Relaxed structures from a DFT study of F on P's site in BP (F-43m); F relaxed off the site

They can include metastable forms, forms that only their symmetry keeps from distorting, and reference structures, such as a clean host or a free molecule. Many lattices were held, and may come from another functional.

A supercell with the defect (32 B, 1 F and 31 P atoms, charge +1, net moment 1 μB), relaxed in r2SCAN:
64
Lattice="0 9.0641 0 -9.0641 0 0 0 0 9.0641" pbc="T T T"
B -2.274 2.262 0.003
B -9.061 4.54 0.003
B -6.795 6.795 0.006
B -4.53 9.06 0.006
P -3.402 1.132 1.134
P -1.138 3.403 1.114
P -7.931 5.668 1.134
P -3.401 5.667 1.137
P -5.656 7.921 1.134
P -5.66 3.405 1.151
P -1.139 7.925 1.151
F -7.629 0.83 1.436
B -2.274 0.002 2.264
B -4.53 2.26 2.269
B -6.801 4.54 2.264
B -2.275 4.54 2.273
B -9.058 6.795 2.269
B -4.53 6.796 2.27
B -6.783 9.048 2.282
B -0.174 2.44 2.437
P -5.656 1.132 3.409
P -1.139 1.115 3.405
P -7.914 3.405 3.405
P -3.401 3.399 3.399
P -5.663 5.665 3.401
P -1.133 5.666 3.399
P -7.931 7.921 3.409
P -3.4 7.929 3.401
B -6.795 2.26 4.535
B -2.275 2.27 4.539
B -4.532 4.532 4.532
B -0.004 4.541 4.539
B -6.794 6.796 4.534
B -2.266 6.798 4.532
B -9.058 9.06 4.535
B -4.53 9.06 4.534
P -7.931 1.132 5.662
P -3.401 1.129 5.663
P -5.665 3.399 5.664
P -1.134 3.399 5.665
P -7.928 5.667 5.663
P -3.399 5.664 5.666
P -5.663 7.929 5.665
P -1.133 7.931 5.664
B -6.801 0.002 6.79
B -9.061 2.262 6.79
B -4.525 2.27 6.789
B -6.792 4.54 6.79
B -2.266 4.531 6.798
B -4.532 6.798 6.798
B -0.004 6.79 6.789
B -2.275 9.057 6.79
P -5.66 1.115 7.925
P -1.138 1.151 7.927
P -7.95 3.403 7.927
P -3.4 3.399 7.931
P -5.665 5.666 7.931
P -1.134 5.665 7.931
P -7.914 7.925 7.925
P -3.401 7.931 7.931
B -6.627 2.44 8.89
B -0.174 8.893 8.89
B -4.525 4.541 9.06
B -2.275 6.79 9.06

A supercell with the defect (108 B, 1 F and 107 P atoms, charge +1, net moment 1 μB), relaxed in r2SCAN:
216
Lattice="0 13.5962 0 -13.5962 0 0 0 0 13.5962" pbc="T T T"
B -4.536 -0.001 -0.001
B -6.797 2.266 0
B -2.277 2.264 0.002
B -4.534 4.533 0
B 0.001 4.542 0.004
B -11.33 6.802 -0.001
B -2.267 6.8 0
B -9.064 9.064 0
B -4.535 9.062 -0.001
B 0 9.063 0.001
B -11.327 11.325 0.006
B -6.798 11.329 0.001
B -9.058 13.592 0.007
P -7.927 1.131 1.135
P -3.407 1.133 1.133
P -5.666 3.4 1.134
P -1.141 3.405 1.117
P -12.464 5.672 1.134
P -7.926 5.671 1.137
P -3.406 5.671 1.131
P -10.197 7.932 1.134
P -5.666 7.931 1.134
P -1.135 7.932 1.134
P -12.463 10.194 1.134
P -7.927 10.192 1.135
P -3.406 10.191 1.136
P -10.182 12.448 1.135
P -5.667 12.461 1.134
P -1.141 12.456 1.148
P -10.188 3.407 1.152
F -12.128 0.838 1.428
B -2.276 0.003 2.263
B -9.058 2.259 2.27
B -4.536 2.267 2.267
B -11.335 4.541 2.263
B -6.797 4.533 2.267
B -2.28 4.545 2.272
B -9.064 6.8 2.266
B -4.535 6.801 2.268
B -0.001 6.801 2.267
B -11.329 9.064 2.268
B -6.796 9.062 2.267
B -2.268 9.063 2.267
B -13.591 11.326 2.268
B -9.056 11.322 2.271
B -4.534 11.329 2.266
B -11.302 13.578 2.284
B -6.797 13.594 2.268
B -0.177 2.443 2.437
P -10.182 1.131 3.415
P -5.667 1.132 3.401
P -1.141 1.118 3.406
P -12.448 3.405 3.406
P -7.93 3.401 3.401
P -3.404 3.398 3.4
P -10.196 5.668 3.402
P -5.666 5.666 3.401
P -1.134 5.668 3.4
P -12.464 7.932 3.401
P -7.931 7.931 3.401
P -3.401 7.931 3.4
P -10.196 10.194 3.402
P -5.666 10.195 3.401
P -1.135 10.196 3.4
P -12.463 12.454 3.408
P -7.928 12.46 3.402
P -3.403 12.461 3.401
B -4.534 0 4.533
B -11.327 2.26 4.537
B -6.798 2.265 4.533
B -2.279 2.27 4.544
B -9.065 4.532 4.532
B -4.534 4.533 4.534
B -0.006 4.544 4.544
B -11.33 6.8 4.533
B -6.798 6.798 4.533
B -2.268 6.8 4.533
B -9.063 9.063 4.534
B -4.532 9.064 4.533
B 0 9.065 4.532
B -11.327 11.325 4.537
B -6.797 11.328 4.534
B -2.267 11.33 4.532
B -13.591 13.594 4.536
B -9.056 13.591 4.54
P -12.463 1.132 5.668
P -7.927 1.131 5.67
P -3.406 1.13 5.671
P -10.197 3.4 5.667
P -5.667 3.399 5.666
P -1.134 3.398 5.668
P -12.461 5.671 5.671
P -7.932 5.665 5.666
P -3.4 5.665 5.665
P -10.196 7.931 5.667
P -5.666 7.93 5.666
P -1.134 7.932 5.666
P -12.463 10.195 5.668
P -7.931 10.196 5.667
P -3.4 10.196 5.666
P -10.196 12.46 5.668
P -5.666 12.461 5.667
P -1.135 12.462 5.666
B -6.797 -0.001 6.8
B -2.268 -0.001 6.799
B -9.064 2.266 6.798
B -4.535 2.267 6.8
B 0 2.265 6.799
B -11.329 4.533 6.799
B -6.799 4.533 6.798
B -2.267 4.533 6.799
B -9.064 6.798 6.798
B -4.532 6.798 6.798
B -0.002 6.801 6.8
B -11.33 9.063 6.799
B -6.798 9.063 6.799
B -2.267 9.064 6.798
B -9.063 11.328 6.799
B -4.532 11.329 6.798
B 0 11.33 6.797
B -11.329 13.595 6.798
P -10.197 1.132 7.93
P -5.666 1.132 7.931
P -1.135 1.132 7.93
P -12.464 3.4 7.93
P -7.931 3.399 7.93
P -3.401 3.399 7.931
P -10.197 5.666 7.931
P -5.666 5.665 7.931
P -1.135 5.666 7.932
P -12.463 7.931 7.931
P -7.931 7.93 7.932
P -3.4 7.931 7.931
P -10.196 10.195 7.931
P -5.666 10.196 7.932
P -1.134 10.196 7.93
P -12.464 12.461 7.93
P -7.931 12.461 7.931
P -3.401 12.462 7.931
B -9.064 0 9.062
B -0.001 -0.001 9.061
B -11.33 2.267 9.061
B -6.796 2.268 9.061
B -2.267 2.266 9.062
B -9.063 4.534 9.062
B -4.533 4.533 9.064
B 0 4.533 9.063
B -11.328 6.8 9.062
B -6.798 6.798 9.064
B -2.267 6.798 9.064
B -9.064 9.064 9.064
B -4.532 9.064 9.064
B -0.002 9.062 9.061
B -11.33 11.329 9.062
B -6.798 11.329 9.064
B -2.268 11.329 9.062
B -4.535 13.594 9.061
P -12.464 1.132 10.19
P -7.926 1.129 10.191
P -3.406 1.135 10.191
P -10.197 3.398 10.193
P -5.666 3.399 10.196
P -1.136 3.401 10.194
P -12.467 5.669 10.193
P -7.931 5.665 10.197
P -3.401 5.666 10.197
P -10.197 7.931 10.196
P -5.666 7.931 10.197
P -1.135 7.931 10.196
P -12.461 10.191 10.191
P -7.932 10.196 10.197
P -3.4 10.197 10.198
P -10.196 12.461 10.195
P -5.666 12.462 10.196
P -1.134 12.462 10.194
B -11.335 0.003 11.321
B -6.797 -0.001 11.329
B -9.052 2.272 11.317
B -4.534 2.266 11.329
B 0.001 2.262 11.32
B -11.322 4.543 11.319
B -6.796 4.534 11.329
B -2.267 4.532 11.33
B -9.063 6.8 11.329
B -4.533 6.798 11.329
B 0 6.8 11.33
B -11.329 9.063 11.329
B -6.798 9.064 11.329
B -2.267 9.063 11.329
B -9.065 11.33 11.33
B -4.534 11.329 11.329
B -0.006 11.318 11.318
B -2.28 13.59 11.318
P -10.188 1.114 12.455
P -5.666 1.132 12.462
P -1.141 1.149 12.457
P -12.485 3.403 12.459
P -7.927 3.399 12.463
P -3.403 3.401 12.461
P -10.197 5.669 12.464
P -5.666 5.666 12.463
P -1.136 5.668 12.461
P -12.464 7.932 12.462
P -7.931 7.932 12.463
P -3.401 7.931 12.463
P -10.197 10.195 12.462
P -5.667 10.196 12.463
P -1.134 10.194 12.464
P -12.448 12.457 12.457
P -7.93 12.462 12.461
P -3.404 12.462 12.464
B -11.153 2.444 13.418
B -0.177 13.425 13.419
B -9.052 4.545 13.59
B -6.796 6.801 13.595
B -2.279 11.318 13.592

A supercell with the defect (32 B, 1 F and 31 P atoms, charge +1, net moment 1 μB), relaxed in HSE06 with r2SCAN's correction to the forces for the k-mesh:
64
Lattice="0 9.0329 0 -9.0329 0 0 0 0 9.0329" pbc="T T T"
B -2.267 2.256 0.002
B -9.029 4.527 0.001
B -6.77 6.773 0.005
B -4.513 9.03 0.004
P -3.393 1.127 1.131
P -5.64 3.394 1.149
P -1.138 3.393 1.109
P -7.905 5.647 1.131
P -3.392 5.646 1.134
P -5.639 7.893 1.132
P -1.14 7.894 1.151
F -7.615 0.822 1.437
B -2.266 0.003 2.255
B -4.513 2.254 2.261
B -6.775 4.527 2.255
B -2.266 4.526 2.263
B -9.026 6.773 2.262
B -4.514 6.774 2.261
B -6.765 9.021 2.27
B -0.172 2.432 2.426
P -5.639 1.126 3.398
P -1.14 1.107 3.397
P -7.885 3.394 3.397
P -3.39 3.385 3.389
P -5.645 5.645 3.392
P -1.131 5.644 3.389
P -7.904 7.891 3.4
P -3.39 7.899 3.392
B -6.77 2.253 4.518
B -2.266 2.263 4.522
B -4.515 4.517 4.516
B -0.003 4.526 4.522
B -6.77 6.773 4.518
B -2.257 6.775 4.516
B -9.026 9.029 4.518
B -4.514 9.029 4.517
P -7.905 1.127 5.644
P -3.392 1.124 5.644
P -5.648 3.385 5.646
P -1.132 3.386 5.646
P -7.902 5.646 5.645
P -3.389 5.643 5.648
P -5.645 7.899 5.646
P -1.131 7.902 5.647
B -6.775 0.003 6.764
B -9.029 2.257 6.764
B -4.509 2.262 6.765
B -6.769 4.525 6.766
B -2.257 4.517 6.774
B -4.515 6.775 6.774
B -0.003 6.769 6.765
B -2.266 9.028 6.765
P -5.64 1.109 7.897
P -1.138 1.149 7.898
P -7.926 3.393 7.898
P -3.391 3.386 7.905
P -5.648 5.645 7.905
P -1.132 5.645 7.905
P -7.885 7.894 7.896
P -3.39 7.902 7.906
B -6.609 2.43 8.861
B -0.172 8.865 8.859
B -4.509 4.526 9.029
B -2.266 6.769 9.028

A supercell with the defect (32 B, 1 F and 31 P atoms, charge +1, net moment 1 μB), relaxed in PBEsol with r2SCAN's correction to the forces for the k-mesh:
64
Lattice="0 9.0421 0 -9.0421 0 0 0 0 9.0421" pbc="T T T"
B -2.269 2.259 0.002
B -6.776 6.779 0.004
B -4.519 9.041 0.003
P -3.397 1.128 1.132
P -5.65 3.394 1.147
P -1.134 3.394 1.107
P -7.912 5.653 1.132
P -3.393 5.652 1.135
P -5.648 7.905 1.131
P -1.138 7.904 1.154
F -7.661 0.824 1.436
B -2.269 0.004 2.257
B -4.519 2.258 2.262
B -6.779 4.532 2.257
B -2.265 4.528 2.267
B -9.035 6.778 2.264
B -4.519 6.783 2.263
B -6.781 9.033 2.27
B -0.164 2.43 2.425
P -5.648 1.129 3.397
P -1.138 1.107 3.399
P -7.89 3.399 3.399
P -3.394 3.388 3.391
P -1.132 5.65 3.393
P -5.649 5.651 3.395
P -7.913 7.898 3.405
P -3.394 7.908 3.394
B -6.776 2.257 4.523
B -2.266 2.267 4.525
B -4.519 4.521 4.52
B -0.003 4.531 4.527
B -6.775 6.78 4.523
B -2.26 6.782 4.52
B -9.035 9.038 4.524
B -4.519 9.039 4.519
P -7.912 1.128 5.65
P -3.393 1.125 5.65
P -5.652 3.388 5.653
P -1.132 3.39 5.651
P -3.391 5.648 5.654
P -7.908 5.651 5.651
P -5.649 7.908 5.652
P -1.132 7.91 5.653
B -6.779 0.004 6.77
B -9.037 2.262 6.77
B -4.514 2.264 6.773
B -6.775 4.529 6.773
B -2.259 4.521 6.781
B -4.519 6.782 6.781
B -0.003 6.776 6.771
B -2.265 9.036 6.774
P -5.65 1.113 7.909
P -1.134 1.153 7.908
P -7.93 3.394 7.909
P -3.395 3.389 7.913
P -5.652 5.649 7.914
P -1.132 5.651 7.912
P -7.89 7.903 7.903
P -3.394 7.911 7.915
B -6.632 2.417 8.885
B -0.164 8.877 8.872
B -9.037 4.532 9.041
B -4.514 4.53 9.039
B -2.266 6.777 9.036
